Relaxed structures: Zr4RhGe

In Zr4RhGe, one Zr atom in 16 was replaced by Y, Nb or Hf. All runs used one cell of 24 atoms, in which the atoms and the lattice relaxed.

Zr4RhGe (I422), relaxed in PBEsol:
{"group": "I422", "cell": {"a": 6.546, "c": 5.382}, "sites": [["Ge", "2b", 0, 0, 0.5], ["Rh", "2a", 0, 0, 0], ["Zr", "8j", 0.1592, 0.3408, 0.25]]}

Zr4RhGe (I422), relaxed in HSE06:
{"group": "I422", "cell": {"a": 6.585, "c": 5.447}, "sites": [["Ge", "2b", 0, 0, 0.5], ["Rh", "2a", 0, 0, 0], ["Zr", "8j", 0.1598, 0.3402, 0.25]]}

Y substituting for Zr in Zr4RhGe (I422), 1 in 16, relaxed in r2SCAN:
24
Lattice="-6.6429 0.0401 5.4921 -6.6233 0.0206 -5.4682 0.0206 -6.6233 5.4682" pbc="T T T"
Zr -8.893 -1.048 -1.412
Zr -5.575 -2.232 -1.337
Rh -6.606 -6.585 -0.001
Ge -3.315 -3.287 0.006
Rh -6.687 0.023 0.014
Zr -8.876 -5.54 1.376
Zr -5.574 -4.321 1.378
Zr -7.658 -2.238 1.374
Zr -1.07 -2.249 1.373
Y -10.993 -0.993 1.388
Zr -4.374 -1.038 1.376
Rh -3.314 -3.35 2.738
Ge -6.623 0.021 2.746
Ge -6.642 -6.573 2.768
Rh -9.922 -3.269 2.753
Zr -10.975 -5.489 4.077
Zr -1.028 -4.391 4.108
Zr -7.707 -4.314 4.112
Zr -5.569 -2.238 4.089
Zr -4.384 -5.556 4.164
Zr -8.866 -0.996 4.167
Ge -3.287 -3.326 5.452
Zr -5.565 -4.357 6.847
Zr -8.802 -5.446 6.856

Y substituting for Zr in Zr4RhGe (I422), 1 in 16, relaxed in PBEsol:
24
Lattice="-6.5852 0.0316 5.4121 -6.5665 0.0129 -5.3894 0.0129 -6.5665 5.3894" pbc="T T T"
Zr -8.817 -1.045 -1.385
Zr -5.536 -2.224 -1.32
Rh -6.558 -6.54 0
Ge -3.291 -3.263 0.003
Rh -6.618 0.014 0.013
Zr -8.808 -5.505 1.356
Zr -5.534 -4.29 1.357
Zr -7.594 -2.231 1.355
Zr -1.06 -2.231 1.352
Y -10.894 -0.992 1.367
Zr -4.336 -1.033 1.356
Ge -6.592 -6.526 2.725
Rh -9.844 -3.254 2.711
Rh -3.289 -3.314 2.699
Ge -6.567 0.012 2.708
Zr -10.888 -5.46 4.023
Zr -1.022 -4.349 4.047
Zr -5.528 -2.232 4.032
Zr -4.349 -5.513 4.097
Zr -7.639 -4.285 4.055
Zr -8.795 -0.999 4.101
Ge -3.263 -3.301 5.376
Zr -5.521 -4.323 6.749
Zr -8.736 -5.413 6.757

Y substituting for Zr in Zr4RhGe (I422), 1 in 16, relaxed in HSE06:
24
Lattice="-6.63 0.0523 5.4842 -6.6052 0.0275 -5.454 0.0275 -6.6052 5.454" pbc="T T T"
Zr -8.876 -1.039 -1.419
Zr -5.553 -2.214 -1.331
Rh -6.57 -6.556 0.004
Ge -3.303 -3.273 0.008
Rh -6.692 0.03 0.014
Zr -8.852 -5.518 1.375
Zr -5.554 -4.302 1.377
Zr -7.637 -2.219 1.373
Zr -1.066 -2.241 1.367
Y -10.967 -0.974 1.39
Zr -4.363 -1.028 1.375
Rh -3.305 -3.357 2.735
Rh -9.891 -3.235 2.746
Ge -6.608 0.032 2.742
Ge -6.622 -6.545 2.765
Zr -10.937 -5.456 4.063
Zr -1.02 -4.384 4.103
Zr -7.692 -4.291 4.101
Zr -5.549 -2.218 4.081
Zr -4.373 -5.541 4.169
Zr -8.843 -0.972 4.171
Ge -3.275 -3.314 5.439
Zr -8.767 -5.407 6.844
Zr -5.549 -4.336 6.836

Nb substituting for Zr in Zr4RhGe (I422), 1 in 16, relaxed in r2SCAN:
24
Lattice="-6.5651 -0.0157 5.4189 -6.596 0.0152 -5.4569 0.0152 -6.596 5.4569" pbc="T T T"
Ge -6.554 -0.017 -2.771
Zr -5.499 -2.234 -1.404
Zr -8.816 -1.037 -1.357
Ge -9.895 -3.256 0.014
Rh -6.547 -0.011 -0.023
Zr -8.814 -5.532 1.35
Zr -7.648 -2.233 1.348
Zr -4.338 -1.056 1.35
Nb -10.892 -1.029 1.331
Zr -5.515 -4.366 1.351
Zr -1.033 -2.251 1.354
Rh -9.862 -3.313 2.707
Rh -3.293 -3.264 2.723
Zr -8.827 -1.064 4.042
Zr -10.912 -5.56 4.077
Zr -4.32 -5.534 4.057
Zr -7.603 -4.382 4.076
Zr -1.069 -4.336 4.081
Zr -5.517 -2.216 4.104
Rh 0.001 -6.595 5.45
Ge -9.841 -3.322 5.418
Zr -8.865 -5.613 6.788
Zr -5.518 -4.347 6.802
Ge -6.573 -6.59 8.158

Nb substituting for Zr in Zr4RhGe (I422), 1 in 16, relaxed in PBEsol:
24
Lattice="-6.5112 -0.0144 5.3469 -6.5395 0.014 -5.3816 0.014 -6.5395 5.3816" pbc="T T T"
Ge -6.498 -0.016 -2.73
Zr -5.458 -2.217 -1.378
Zr -8.745 -1.027 -1.342
Ge -9.811 -3.228 0.013
Rh -6.501 -0.006 -0.021
Rh -0.009 -0.001 -0.007
Zr -8.742 -5.486 1.332
Zr -5.473 -4.323 1.335
Zr -7.578 -2.218 1.33
Zr -1.021 -2.234 1.336
Nb -10.802 -1.022 1.315
Zr -4.296 -1.041 1.332
Rh -9.782 -3.279 2.672
Rh -3.261 -3.245 2.686
Zr -10.82 -5.515 4.023
Zr -4.282 -5.49 4.007
Zr -7.54 -4.339 4.017
Zr -1.055 -4.299 4.029
Zr -5.472 -2.202 4.042
Zr -8.756 -1.054 3.989
Ge -9.76 -3.292 5.348
Zr -8.795 -5.568 6.697
Zr -5.476 -4.305 6.711
Ge -6.519 -6.533 8.045

Nb substituting for Zr in Zr4RhGe (I422), 1 in 16, relaxed in HSE06:
24
Lattice="-6.5299 -0.0324 5.4168 -6.5739 0.0116 -5.4708 0.0116 -6.5739 5.4708" pbc="T T T"
Ge -6.526 -0.029 -2.785
Zr -5.467 -2.238 -1.427
Zr -8.771 -1.046 -1.356
Ge -9.863 -3.254 0.009
Rh -6.494 -0.034 -0.029
Zr -8.78 -5.52 1.347
Zr -5.486 -4.372 1.349
Zr -7.632 -2.226 1.346
Zr -4.329 -1.069 1.347
Nb -10.84 -1.039 1.32
Zr -1.032 -2.248 1.359
Rh -9.81 -3.337 2.703
Rh -3.293 -3.234 2.724
Zr -8.785 -1.081 4.033
Zr -10.871 -5.558 4.078
Zr -4.306 -5.511 4.051
Zr -7.562 -4.39 4.085
Zr -1.076 -4.314 4.08
Zr -5.498 -2.207 4.122
Ge -9.794 -3.331 5.411
Rh -0.023 -6.562 5.463
Zr -8.825 -5.609 6.791
Zr -5.496 -4.346 6.807
Ge -6.547 -6.578 8.172

Hf substituting for Zr in Zr4RhGe (I422), 1 in 16, relaxed in r2SCAN:
24
Lattice="-6.6002 -0.0254 5.4486 -6.6006 -0.0249 -5.4492 -0.0249 -6.6006 5.4492" pbc="T T T"
Ge -6.596 -0.031 -2.726
Zr -5.564 -2.271 -1.358
Zr -8.852 -1.085 -1.356
Rh -13.181 -0.065 0.006
Zr -8.871 -5.584 1.362
Zr -5.558 -4.385 1.361
Zr -7.672 -2.271 1.363
Zr -1.06 -2.247 1.361
Hf -10.963 -1.1 1.362
Zr -4.353 -1.065 1.362
Rh -9.928 -3.319 2.718
Rh -3.31 -3.312 2.722
Zr -10.974 -5.595 4.092
Zr -4.373 -5.564 4.08
Zr -7.665 -4.381 4.082
Zr -1.067 -4.352 4.092
Zr -5.559 -2.277 4.082
Zr -8.857 -1.087 4.08
Ge -9.912 -3.338 5.446
Rh -6.625 -6.623 5.451
Ge -3.319 -3.309 5.45
Zr -8.864 -5.577 6.811
Zr -5.56 -4.373 6.813
Ge -6.625 -6.624 8.176

Hf substituting for Zr in Zr4RhGe (I422), 1 in 16, relaxed in PBEsol:
24
Lattice="-6.5434 -0.0215 5.3784 -6.5434 -0.0215 -5.3785 -0.0215 -6.5434 5.3785" pbc="T T T"
Ge -6.541 -0.026 -2.689
Zr -5.517 -2.251 -1.34
Zr -8.778 -1.069 -1.338
Rh -13.073 -0.054 0.005
Zr -8.794 -5.533 1.345
Zr -5.51 -4.34 1.344
Zr -7.601 -2.249 1.346
Zr -1.048 -2.23 1.345
Hf -10.866 -1.083 1.345
Zr -4.314 -1.053 1.345
Rh -9.837 -3.29 2.684
Rh -3.28 -3.282 2.687
Zr -10.874 -5.542 4.04
Zr -4.33 -5.517 4.027
Zr -7.595 -4.335 4.029
Zr -1.053 -4.312 4.038
Zr -5.512 -2.256 4.03
Zr -8.782 -1.07 4.028
Rh -6.565 -6.563 5.381
Ge -9.824 -3.303 5.375
Ge -3.287 -3.28 5.378
Zr -8.787 -5.526 6.723
Zr -5.513 -4.331 6.723
Ge -6.564 -6.563 8.071

Hf substituting for Zr in Zr4RhGe (I422), 1 in 16, relaxed in HSE06:
24
Lattice="-6.5847 -0.0212 5.4437 -6.5833 -0.0226 -5.4421 -0.0226 -6.5833 5.4421" pbc="T T T"
Ge -6.583 -0.026 -2.72
Zr -5.548 -2.261 -1.353
Zr -8.827 -1.082 -1.355
Rh -13.149 -0.059 0.007
Zr -8.846 -5.564 1.361
Zr -5.543 -4.371 1.359
Zr -7.653 -2.262 1.363
Zr -1.058 -2.238 1.359
Hf -10.936 -1.093 1.362
Zr -4.344 -1.063 1.361
Rh -9.902 -3.306 2.717
Rh -3.301 -3.303 2.719
Ge -6.584 -0.021 2.724
Zr -10.946 -5.573 4.087
Zr -4.363 -5.546 4.077
Zr -7.647 -4.367 4.078
Zr -1.065 -4.343 4.086
Zr -5.542 -2.266 4.076
Zr -8.833 -1.08 4.079
Rh -6.607 -6.603 5.445
Ge -9.887 -3.324 5.442
Ge -3.308 -3.302 5.442
Zr -8.836 -5.553 6.804
Zr -5.542 -4.36 6.806
